Relaxed structures: In2Al4P5Sb

Biaxial strain was applied to In2Al4P5Sb in the (10-10) plane. Positive strain is tensile. Indices refer to the conventional cell of the ordered crystal (P3m1). The atoms and the rest of the lattice relaxed, so that the only stress is the imposed one.

In2Al4P5Sb (P3m1), relaxed in HSE06 (VASP):
{"group": "P3m1", "cell": {"a": 4.048, "c": 19.87}, "sites": [["Al", "1a", 0, 0, 0.5117], ["Al", "1a", 0, 0, 0.9775], ["Al", "1b", "1/3", "2/3", 0.6669], ["Al", "1c", "2/3", "1/3", 0.8225], ["In", "1b", "1/3", "2/3", 0.1722], ["In", "1c", "2/3", "1/3", 0.3467], ["P", "1a", 0, 0, 0.3931], ["P", "1a", 0, 0, 0.8584], ["P", "1b", "1/3", "2/3", 0.5476], ["P", "1c", "2/3", "1/3", 0.2189], ["P", "1c", "2/3", "1/3", 0.7032], ["Sb", "1b", "1/3", "2/3", 0.0312]]}

In2Al4P5Sb (P3m1), relaxed in PBEsol (GPAW):
{"group": "P3m1", "cell": {"a": 4.041, "c": 19.823}, "sites": [["Al", "1a", 0, 0, 0.5114], ["Al", "1a", 0, 0, 0.9781], ["Al", "1b", "1/3", "2/3", 0.6669], ["Al", "1c", "2/3", "1/3", 0.8228], ["In", "1b", "1/3", "2/3", 0.1724], ["In", "1c", "2/3", "1/3", 0.3464], ["P", "1a", 0, 0, 0.3925], ["P", "1a", 0, 0, 0.8585], ["P", "1b", "1/3", "2/3", 0.5471], ["P", "1c", "2/3", "1/3", 0.2188], ["P", "1c", "2/3", "1/3", 0.703], ["Sb", "1b", "1/3", "2/3", 0.0321]]}

In2Al4P5Sb (P3m1), +0.5% biaxial strain in the (10-10) plane, relaxed in HSE06 (VASP):
{"group": "Cm", "cell": {"a": 6.987, "b": 4.068, "c": 19.97, "beta": 90.15}, "sites": [["Al", "2a", 0.1667, 0.5, 0.1776], ["Al", "2a", 0.3333, 0, 0.3332], ["Al", "2a", 0.4996, 0.5, 0.0225], ["Al", "2a", 0.4999, 0.5, 0.4885], ["In", "2a", 0.166, 0.5, 0.6534], ["In", "2a", 0.3327, 0, 0.8279], ["P", "2a", 0.0002, 0, 0.6068], ["P", "2a", 0.0005, 0, 0.1414], ["P", "2a", 0.1668, 0.5, 0.781], ["P", "2a", 0.1671, 0.5, 0.2967], ["P", "2a", 0.3337, 0, 0.4523], ["Sb", "2a", 0.3337, 0, 0.9687]]}

In2Al4P5Sb (P3m1), +0.5% biaxial strain in the (10-10) plane, relaxed in PBEsol (GPAW):
{"group": "Cm", "cell": {"a": 6.974, "b": 4.061, "c": 19.922, "beta": 90.16}, "sites": [["Al", "2a", 0.1666, 0.5, 0.1773], ["Al", "2a", 0.3332, 0, 0.3332], ["Al", "2a", 0.4995, 0.5, 0.022], ["Al", "2a", 0.4998, 0.5, 0.4887], ["In", "2a", 0.166, 0.5, 0.6538], ["In", "2a", 0.3328, 0, 0.8277], ["P", "2a", 0.0002, 0, 0.6074], ["P", "2a", 0.0005, 0, 0.1413], ["P", "2a", 0.1669, 0.5, 0.7811], ["P", "2a", 0.1671, 0.5, 0.2968], ["P", "2a", 0.3337, 0, 0.4528], ["Sb", "2a", 0.3336, 0, 0.9679]]}

In2Al4P5Sb (P3m1), +0.5% biaxial strain in the (10-10) plane, relaxed in r2SCAN (VASP):
{"group": "Cm", "cell": {"a": 6.992, "b": 4.071, "c": 19.991, "beta": 90.15}, "sites": [["Al", "2a", 0.0001, 0, 0.5116], ["Al", "2a", 0.0004, 0, 0.9773], ["Al", "2a", 0.1668, 0.5, 0.6667], ["Al", "2a", 0.3333, 0, 0.8223], ["In", "2a", 0.1672, 0.5, 0.1721], ["In", "2a", 0.3339, 0, 0.3467], ["P", "2a", 0.1664, 0.5, 0.5477], ["P", "2a", 0.333, 0, 0.7032], ["P", "2a", 0.3331, 0, 0.2191], ["P", "2a", 0.4996, 0.5, 0.8585], ["P", "2a", 0.4998, 0.5, 0.3935], ["Sb", "2a", 0.1663, 0.5, 0.0313]]}

In2Al4P5Sb (P3m1), +1% biaxial strain in the (10-10) plane, relaxed in HSE06 (VASP):
{"group": "Cm", "cell": {"a": 6.964, "b": 4.088, "c": 20.07, "beta": 90.3}, "sites": [["Al", "2a", 0.0002, 0, 0.5114], ["Al", "2a", 0.0009, 0, 0.9774], ["Al", "2a", 0.1667, 0.5, 0.6667], ["Al", "2a", 0.3333, 0, 0.8223], ["In", "2a", 0.1679, 0.5, 0.1721], ["In", "2a", 0.3346, 0, 0.3465], ["P", "2a", 0.166, 0.5, 0.5478], ["P", "2a", 0.3326, 0, 0.7034], ["P", "2a", 0.333, 0, 0.219], ["P", "2a", 0.4991, 0.5, 0.8588], ["P", "2a", 0.4996, 0.5, 0.3933], ["Sb", "2a", 0.1661, 0.5, 0.0313]]}

In2Al4P5Sb (P3m1), +1% biaxial strain in the (10-10) plane, relaxed in PBEsol (GPAW):
{"group": "Cm", "cell": {"a": 6.95, "b": 4.082, "c": 20.021, "beta": 90.33}, "sites": [["Al", "2a", 0.0004, 0, 0.5111], ["Al", "2a", 0.001, 0, 0.978], ["Al", "2a", 0.1669, 0.5, 0.6667], ["Al", "2a", 0.3334, 0, 0.8226], ["In", "2a", 0.1678, 0.5, 0.1722], ["In", "2a", 0.3345, 0, 0.3461], ["P", "2a", 0.166, 0.5, 0.5474], ["P", "2a", 0.3326, 0, 0.7033], ["P", "2a", 0.3328, 0, 0.219], ["P", "2a", 0.499, 0.5, 0.8589], ["P", "2a", 0.4995, 0.5, 0.3927], ["Sb", "2a", 0.1661, 0.5, 0.0322]]}

In2Al4P5Sb (P3m1), +1% biaxial strain in the (10-10) plane, relaxed in r2SCAN (VASP):
{"group": "Cm", "cell": {"a": 6.97, "b": 4.091, "c": 20.09, "beta": 90.3}, "sites": [["Al", "2a", 0.0002, 0, 0.5114], ["Al", "2a", 0.0009, 0, 0.9773], ["Al", "2a", 0.1668, 0.5, 0.6666], ["Al", "2a", 0.3334, 0, 0.8222], ["In", "2a", 0.1677, 0.5, 0.172], ["In", "2a", 0.3344, 0, 0.3466], ["P", "2a", 0.166, 0.5, 0.5478], ["P", "2a", 0.3327, 0, 0.7034], ["P", "2a", 0.3328, 0, 0.2192], ["P", "2a", 0.4993, 0.5, 0.8587], ["P", "2a", 0.4995, 0.5, 0.3936], ["Sb", "2a", 0.1661, 0.5, 0.0313]]}

In2Al4P5Sb (P3m1), +1.5% biaxial strain in the (10-10) plane, relaxed in HSE06 (VASP):
{"group": "Cm", "cell": {"a": 6.942, "b": 4.109, "c": 20.169, "beta": 90.44}, "sites": [["Al", "2a", 0.0003, 0, 0.5112], ["Al", "2a", 0.0015, 0, 0.9774], ["Al", "2a", 0.1668, 0.5, 0.6666], ["Al", "2a", 0.3334, 0, 0.8222], ["In", "2a", 0.1685, 0.5, 0.172], ["In", "2a", 0.335, 0, 0.3464], ["P", "2a", 0.1656, 0.5, 0.5479], ["P", "2a", 0.3322, 0, 0.7035], ["P", "2a", 0.3328, 0, 0.2191], ["P", "2a", 0.4988, 0.5, 0.8589], ["P", "2a", 0.4993, 0.5, 0.3933], ["Sb", "2a", 0.1659, 0.5, 0.0313]]}

In2Al4P5Sb (P3m1), +1.5% biaxial strain in the (10-10) plane, relaxed in PBEsol (GPAW):
{"group": "Cm", "cell": {"a": 6.925, "b": 4.102, "c": 20.12, "beta": 90.49}, "sites": [["Al", "2a", 0.0005, 0, 0.5109], ["Al", "2a", 0.0015, 0, 0.978], ["Al", "2a", 0.167, 0.5, 0.6665], ["Al", "2a", 0.3335, 0, 0.8225], ["In", "2a", 0.1684, 0.5, 0.1721], ["In", "2a", 0.3351, 0, 0.346], ["P", "2a", 0.1657, 0.5, 0.5475], ["P", "2a", 0.3322, 0, 0.7034], ["P", "2a", 0.3326, 0, 0.219], ["P", "2a", 0.4986, 0.5, 0.8591], ["P", "2a", 0.4993, 0.5, 0.3927], ["Sb", "2a", 0.1658, 0.5, 0.0322]]}

In2Al4P5Sb (P3m1), +1.5% biaxial strain in the (10-10) plane, relaxed in r2SCAN (VASP):
{"group": "Cm", "cell": {"a": 6.947, "b": 4.111, "c": 20.19, "beta": 90.45}, "sites": [["Al", "2a", 0.0003, 0, 0.5113], ["Al", "2a", 0.0014, 0, 0.9772], ["Al", "2a", 0.1669, 0.5, 0.6665], ["Al", "2a", 0.3335, 0, 0.8221], ["In", "2a", 0.1683, 0.5, 0.172], ["In", "2a", 0.3349, 0, 0.3465], ["P", "2a", 0.1657, 0.5, 0.5479], ["P", "2a", 0.3324, 0, 0.7035], ["P", "2a", 0.3327, 0, 0.2193], ["P", "2a", 0.4989, 0.5, 0.8588], ["P", "2a", 0.4992, 0.5, 0.3936], ["Sb", "2a", 0.1658, 0.5, 0.0313]]}

In2Al4P5Sb (P3m1), +1.5% biaxial strain in the (10-10) plane, other dimensions held, relaxed in HSE06 (VASP):
{"group": "Cm", "cell": {"a": 7.011, "b": 4.109, "c": 20.169, "beta": 90.0}, "sites": [["Al", "2a", 0.0004, 0, 0.9776], ["Al", "2a", 0.0005, 0, 0.5112], ["Al", "2a", 0.1667, 0.5, 0.6666], ["Al", "2a", 0.333, 0, 0.8223], ["In", "2a", 0.1684, 0.5, 0.1722], ["In", "2a", 0.3351, 0, 0.3466], ["P", "2a", 0.1662, 0.5, 0.5478], ["P", "2a", 0.3325, 0, 0.7035], ["P", "2a", 0.3332, 0, 0.219], ["P", "2a", 0.4988, 0.5, 0.8589], ["P", "2a", 0.5, 0.5, 0.3932], ["Sb", "2a", 0.1653, 0.5, 0.0311]]}

In2Al4P5Sb (P3m1), +1.5% biaxial strain in the (10-10) plane, other dimensions held, relaxed in PBEsol (GPAW):
{"group": "Cm", "cell": {"a": 6.999, "b": 4.102, "c": 20.12, "beta": 90.0}, "sites": [["Al", "2a", 0.0004, 0, 0.9782], ["Al", "2a", 0.0006, 0, 0.5109], ["Al", "2a", 0.1668, 0.5, 0.6666], ["Al", "2a", 0.333, 0, 0.8226], ["In", "2a", 0.1684, 0.5, 0.1724], ["In", "2a", 0.3351, 0, 0.3462], ["P", "2a", 0.1662, 0.5, 0.5473], ["P", "2a", 0.3325, 0, 0.7033], ["P", "2a", 0.3332, 0, 0.2189], ["P", "2a", 0.4986, 0.5, 0.8591], ["P", "2a", 0.4999, 0.5, 0.3925], ["Sb", "2a", 0.1652, 0.5, 0.032]]}

In2Al4P5Sb (P3m1), +1.5% biaxial strain in the (10-10) plane, other dimensions held, relaxed in r2SCAN (VASP):
{"group": "Cm", "cell": {"a": 7.015, "b": 4.111, "c": 20.19, "beta": 90.0}, "sites": [["Al", "2a", 0.0003, 0, 0.9774], ["Al", "2a", 0.0005, 0, 0.5113], ["Al", "2a", 0.1668, 0.5, 0.6665], ["Al", "2a", 0.333, 0, 0.8222], ["In", "2a", 0.1683, 0.5, 0.1722], ["In", "2a", 0.3351, 0, 0.3467], ["P", "2a", 0.1663, 0.5, 0.5478], ["P", "2a", 0.3326, 0, 0.7034], ["P", "2a", 0.3332, 0, 0.2192], ["P", "2a", 0.4988, 0.5, 0.8588], ["P", "2a", 0.5, 0.5, 0.3935], ["Sb", "2a", 0.1652, 0.5, 0.0311]]}
